Relaxed structures: PH4I

Sheets with different numbers of (001) layers were taken from layered PH4I, stacked as in the bulk. Each sheet stands free in vacuum, and its atoms and in-plane lattice relaxed.

PH4I (P4/nmm), relaxed in HSE06+D3 (VASP):
{"group": "P4/nmm", "origin": 2, "cell": {"a": 6.33, "c": 4.622}, "sites": [["H", "8i", 0.0702, 0.75, 0.1775], ["I", "2c", 0.25, 0.25, 0.3916], ["P", "2a", 0.25, 0.75, 0]]}

PH4I (P4/nmm), relaxed in vdW-DF-C09 (SIESTA):
{"group": "P4/nmm", "origin": 2, "cell": {"a": 6.213, "c": 4.488}, "sites": [["H", "8i", 0.0599, 0.75, 0.1917], ["I", "2c", 0.25, 0.25, 0.4046], ["P", "2a", 0.25, 0.75, 0]]}

A sheet of PH4I (P4/nmm), 1 layer, relaxed in HSE06+D3 (VASP) (doubtful: two programs disagree under rVV10):
12
Lattice="7.3353 0 0 0 7.3353 0 0 0 18.5398" pbc="T T F"
I 0 3.668 7.683
H 0 1.181 8.48
H 2.487 3.668 8.48
H 4.848 3.668 8.48
H 0 6.155 8.48
P 0 0 9.27
P 3.668 3.668 9.27
H 1.181 0 10.06
H 6.155 0 10.06
H 3.668 2.487 10.06
H 3.668 4.848 10.06
I 3.668 0 10.857

A sheet of PH4I (P4/nmm), 1 layer, relaxed in rVV10 (VASP) (doubtful: two programs disagree under rVV10):
12
Lattice="7.2997 0 0 0 7.2997 0 0 0 18.5398" pbc="T T F"
I 0 3.65 7.633
H 0 1.194 8.476
H 2.456 3.65 8.476
H 4.844 3.65 8.476
H 0 6.106 8.476
P 0 0 9.27
P 3.65 3.65 9.27
H 1.194 0 10.063
H 6.106 0 10.063
H 3.65 2.456 10.063
H 3.65 4.844 10.063
I 3.65 0 10.907

A sheet of PH4I (P4/nmm), 1 layer, relaxed in r2SCAN+D3(BJ) (our DFT code) (doubtful: two programs disagree under rVV10):
12
Lattice="7.5538 0 0 0 7.5538 0 0 0 18.5398" pbc="T T F"
I 0 3.777 8.012
H 0 1.187 8.492
H 2.59 3.777 8.492
H 4.964 3.777 8.492
H 0 6.367 8.492
P 0 0 9.27
P 3.777 3.777 9.27
H 1.187 0 10.048
H 6.367 0 10.048
H 3.777 2.59 10.048
H 3.777 4.964 10.048
I 3.777 0 10.527

A sheet of PH4I (P4/nmm), 1 layer, relaxed in vdW-DF-C09 (SIESTA):
12
Lattice="6.6776 0 0 0 6.6776 0 0 0 18.5398" pbc="T T F"
I 0 3.339 7.14
H 0 1.225 8.423
H 2.114 3.339 8.423
H 4.563 3.339 8.423
H 0 5.453 8.423
P 0 0 9.27
P 3.339 3.339 9.27
H 1.225 0 10.117
H 5.453 0 10.117
H 3.339 2.114 10.117
H 3.339 4.563 10.117
I 3.339 0 11.4

A sheet of PH4I (P4/nmm), 2 layers, relaxed in HSE06+D3 (VASP):
24
Lattice="6.4935 0 0 0 6.4935 0 0 0 23.1432" pbc="T T F"
I 0 3.247 6.961
H 0 1.175 8.446
H 2.072 3.247 8.446
H 4.421 3.247 8.446
H 0 5.319 8.446
P 0 0 9.264
P 3.247 3.247 9.264
H 1.136 0 10.1
H 5.358 0 10.1
H 3.247 2.111 10.1
H 3.247 4.383 10.1
I 0 3.247 11.296
I 3.247 0 11.847
H 0 1.136 13.043
H 2.111 3.247 13.043
H 4.383 3.247 13.043
H 0 5.358 13.043
P 0 0 13.879
P 3.247 3.247 13.879
H 1.175 0 14.697
H 5.319 0 14.697
H 3.247 2.072 14.697
H 3.247 4.421 14.697
I 3.247 0 16.182

A sheet of PH4I (P4/nmm), 2 layers, relaxed in rVV10 (VASP):
24
Lattice="6.4103 0 0 0 6.4103 0 0 0 23.1432" pbc="T T F"
I 0 3.205 6.889
H 0 1.182 8.428
H 2.023 3.205 8.428
H 4.387 3.205 8.428
H 0 5.229 8.428
P 0 0 9.26
P 3.205 3.205 9.26
H 1.144 0 10.105
H 5.267 0 10.105
H 3.205 2.061 10.105
H 3.205 4.349 10.105
I 0 3.205 11.26
I 3.205 0 11.884
H 0 1.144 13.038
H 2.061 3.205 13.038
H 4.349 3.205 13.038
H 0 5.267 13.038
P 0 0 13.883
P 3.205 3.205 13.883
H 1.182 0 14.715
H 5.229 0 14.715
H 3.205 2.023 14.715
H 3.205 4.387 14.715
I 3.205 0 16.254

A sheet of PH4I (P4/nmm), 2 layers, relaxed in r2SCAN+D3(BJ) (our DFT code):
24
Lattice="6.3905 0 0 0 6.3905 0 0 0 23.1432" pbc="T T F"
I 0 3.195 6.91
H 0 1.177 8.443
H 2.018 3.195 8.443
H 4.372 3.195 8.443
H 0 5.214 8.443
P 0 0 9.266
P 3.195 3.195 9.266
H 1.134 0 10.107
H 5.256 0 10.107
H 3.195 2.061 10.107
H 3.195 4.33 10.107
I 0 3.195 11.226
I 3.195 0 11.917
H 0 1.134 13.036
H 2.061 3.195 13.036
H 4.33 3.195 13.036
H 0 5.256 13.036
P 0 0 13.877
P 3.195 3.195 13.877
H 1.177 0 14.7
H 5.214 0 14.7
H 3.195 2.018 14.7
H 3.195 4.372 14.7
I 3.195 0 16.233

A sheet of PH4I (P4/nmm), 2 layers, relaxed in vdW-DF-C09 (SIESTA):
24
Lattice="6.279 0 0 0 6.279 0 0 0 23.1432" pbc="T T F"
I 0 3.139 6.921
H 0 1.219 8.437
H 1.921 3.139 8.437
H 4.358 3.139 8.437
H 0 5.06 8.437
P 0 0 9.3
P 3.139 3.139 9.3
H 1.175 0 10.179
H 5.104 0 10.179
H 3.139 1.964 10.179
H 3.139 4.315 10.179
I 0 3.139 11.259
I 3.139 0 11.884
H 0 1.175 12.964
H 1.964 3.139 12.964
H 4.315 3.139 12.964
H 0 5.104 12.964
P 0 0 13.843
P 3.139 3.139 13.843
H 1.219 0 14.707
H 5.06 0 14.707
H 3.139 1.921 14.707
H 3.139 4.358 14.707
I 3.139 0 16.222

A sheet of PH4I (P4/nmm), 3 layers, relaxed in HSE06+D3 (VASP):
36
Lattice="6.3994 0 0 0 6.3994 0 0 0 27.7466" pbc="T T F"
I 0 3.2 6.889
H 0 1.173 8.424
H 2.027 3.2 8.424
H 4.373 3.2 8.424
H 0 5.227 8.424
P 0 0 9.245
P 3.2 3.2 9.245
H 1.129 0 10.085
H 5.27 0 10.085
H 3.2 2.071 10.085
H 3.2 4.329 10.085
I 0 3.2 11.183
I 3.2 0 11.973
H 0 1.142 13.053
H 2.057 3.2 13.053
H 4.342 3.2 13.053
H 0 5.257 13.053
P 0 0 13.873
P 3.2 3.2 13.873
H 1.142 0 14.693
H 5.257 0 14.693
H 3.2 2.057 14.693
H 3.2 4.342 14.693
I 0 3.2 15.774
I 3.2 0 16.564
H 0 1.129 17.661
H 2.071 3.2 17.661
H 4.329 3.2 17.661
H 0 5.27 17.661
P 0 0 18.501
P 3.2 3.2 18.501
H 1.173 0 19.322
H 5.227 0 19.322
H 3.2 2.027 19.322
H 3.2 4.373 19.322
I 3.2 0 20.858

A sheet of PH4I (P4/nmm), 3 layers, relaxed in rVV10 (VASP):
36
Lattice="6.3323 0 0 0 6.3323 0 0 0 27.7466" pbc="T T F"
I 0 3.166 6.82
H 0 1.18 8.399
H 1.986 3.166 8.399
H 4.346 3.166 8.399
H 0 5.152 8.399
P 0 0 9.234
P 3.166 3.166 9.234
H 1.139 0 10.082
H 5.194 0 10.082
H 3.166 2.028 10.082
H 3.166 4.305 10.082
I 0 3.166 11.18
I 3.166 0 11.97
H 0 1.151 13.043
H 2.016 3.166 13.043
H 4.317 3.166 13.043
H 0 5.182 13.043
P 0 0 13.873
P 3.166 3.166 13.873
H 1.151 0 14.704
H 5.182 0 14.704
H 3.166 2.016 14.704
H 3.166 4.317 14.704
I 0 3.166 15.776
I 3.166 0 16.566
H 0 1.139 17.664
H 2.028 3.166 17.664
H 4.305 3.166 17.664
H 0 5.194 17.664
P 0 0 18.513
P 3.166 3.166 18.513
H 1.18 0 19.348
H 5.152 0 19.348
H 3.166 1.986 19.348
H 3.166 4.346 19.348
I 3.166 0 20.927

A sheet of PH4I (P4/nmm), 3 layers, relaxed in r2SCAN+D3(BJ) (our DFT code):
36
Lattice="6.3134 0 0 0 6.3134 0 0 0 27.7466" pbc="T T F"
I 0 3.157 6.841
H 0 1.175 8.414
H 1.982 3.157 8.414
H 4.332 3.157 8.414
H 0 5.138 8.414
P 0 0 9.24
P 3.157 3.157 9.24
H 1.129 0 10.084
H 5.185 0 10.084
H 3.157 2.028 10.084
H 3.157 4.286 10.084
I 0 3.157 11.155
I 3.157 0 12.002
H 0 1.142 13.05
H 2.014 3.157 13.05
H 4.299 3.157 13.05
H 0 5.171 13.05
P 0 0 13.873
P 3.157 3.157 13.873
H 1.142 0 14.696
H 5.171 0 14.696
H 3.157 2.014 14.696
H 3.157 4.299 14.696
I 0 3.157 15.744
I 3.157 0 16.592
H 0 1.129 17.663
H 2.028 3.157 17.663
H 4.286 3.157 17.663
H 0 5.185 17.663
P 0 0 18.506
P 3.157 3.157 18.506
H 1.175 0 19.333
H 5.138 0 19.333
H 3.157 1.982 19.333
H 3.157 4.332 19.333
I 3.157 0 20.906

A sheet of PH4I (P4/nmm), 3 layers, relaxed in vdW-DF-C09 (SIESTA):
36
Lattice="6.2438 0 0 0 6.2438 0 0 0 27.7466" pbc="T T F"
I 0 3.122 6.959
H 0 1.218 8.494
H 1.904 3.122 8.494
H 4.34 3.122 8.494
H 0 5.025 8.494
P 0 0 9.358
P 3.122 3.122 9.358
H 1.17 0 10.24
H 5.074 0 10.24
H 3.122 1.952 10.24
H 3.122 4.292 10.24
I 0 3.122 11.267
I 3.122 0 12.006
H 0 1.184 13.012
H 1.938 3.122 13.012
H 4.306 3.122 13.012
H 0 5.059 13.012
P 0 0 13.873
P 3.122 3.122 13.873
H 1.184 0 14.734
H 5.059 0 14.734
H 3.122 1.938 14.734
H 3.122 4.306 14.734
I 0 3.122 15.741
I 3.122 0 16.479
H 0 1.17 17.507
H 1.952 3.122 17.507
H 4.292 3.122 17.507
H 0 5.074 17.507
P 0 0 18.388
P 3.122 3.122 18.388
H 1.218 0 19.253
H 5.025 0 19.253
H 3.122 1.904 19.253
H 3.122 4.34 19.253
I 3.122 0 20.788
